Relaxed structures: ZrTiN2

In ZrTiN2, every Zr atom was replaced by Mo or Hf. Each began in the structure of ZrTiN2, and the atoms and the lattice relaxed within its symmetry.

ZrTiN2 (P-6m2), relaxed in LDA (GPAW):
{"group": "P-6m2", "cell": {"a": 3.02, "c": 5.21}, "sites": [["N", "2i", "2/3", "1/3", 0.2622], ["Ti", "1b", 0, 0, 0.5], ["Zr", "1c", "1/3", "2/3", 0]]}

MoTiN2 (P-6m2), relaxed in r2SCAN (VASP):
{"group": "P-6m2", "cell": {"a": 2.882, "c": 5.426}, "sites": [["Mo", "1c", "1/3", "2/3", 0], ["N", "2i", "2/3", "1/3", 0.247], ["Ti", "1b", 0, 0, 0.5]]}

MoTiN2 (P-6m2), held on the lattice of ZrTiN2, relaxed in r2SCAN (VASP):
{"group": "P-6m2", "cell": {"a": 3.069, "c": 5.305}, "sites": [["Mo", "1c", "1/3", "2/3", 0], ["N", "2i", "2/3", "1/3", 0.247], ["Ti", "1b", 0, 0, 0.5]]}

MoTiN2 (P-6m2), held on the lattice of ZrTiN2, relaxed in PBEsol (VASP):
{"group": "P-6m2", "cell": {"a": 3.048, "c": 5.255}, "sites": [["Mo", "1c", "1/3", "2/3", 0], ["N", "2i", "2/3", "1/3", 0.2479], ["Ti", "1b", 0, 0, 0.5]]}

MoTiN2 (P-6m2), held on the lattice of ZrTiN2, relaxed in LDA (GPAW):
{"group": "P-6m2", "cell": {"a": 3.02, "c": 5.21}, "sites": [["Mo", "1c", "1/3", "2/3", 0], ["N", "2i", "2/3", "1/3", 0.2477], ["Ti", "1b", 0, 0, 0.5]]}
